Relaxed structures: HfSSe

A uniaxial stress strained a sheet of HfSSe along a shortest lattice vector. Positive strain is tensile. The atoms and the rest of the lattice relaxed, so that the only stress is the imposed one.

A sheet of HfSSe, +0.8% uniaxial strain along a shortest lattice vector, relaxed in PBEsol (VASP):
3
Lattice="-1.839 -3.1549 0 3.678 0 0 0 0 16.0343" pbc="T T F"
Se 0 -2.099 6.517
Hf 1.839 -1.051 8.133
S 0 -0.005 9.516

A sheet of HfSSe, +1.6% uniaxial strain along a shortest lattice vector, relaxed in PBEsol (VASP):
3
Lattice="-1.8536 -3.1498 0 3.7072 0 0 0 0 16.0343" pbc="T T F"
Se 0 -2.091 6.522
Hf 1.854 -1.048 8.133
S 0 -0.01 9.511

A sheet of HfSSe, +3.2% uniaxial strain along a shortest lattice vector, relaxed in PBEsol (VASP):
3
Lattice="-1.8828 -3.1394 0 3.7656 0 0 0 0 16.0343" pbc="T T F"
Se 0 -2.076 6.532
Hf 1.883 -1.044 8.134
S 0 -0.02 9.5

A sheet of HfSSe, +3.2% uniaxial strain along a shortest lattice vector, other dimensions held, relaxed in PBEsol (VASP):
3
Lattice="-1.8828 -3.1599 0 3.7656 0 0 0 0 16.0343" pbc="T T F"
Se 0 -2.092 6.538
Hf 1.883 -1.051 8.134
S 0 -0.016 9.494
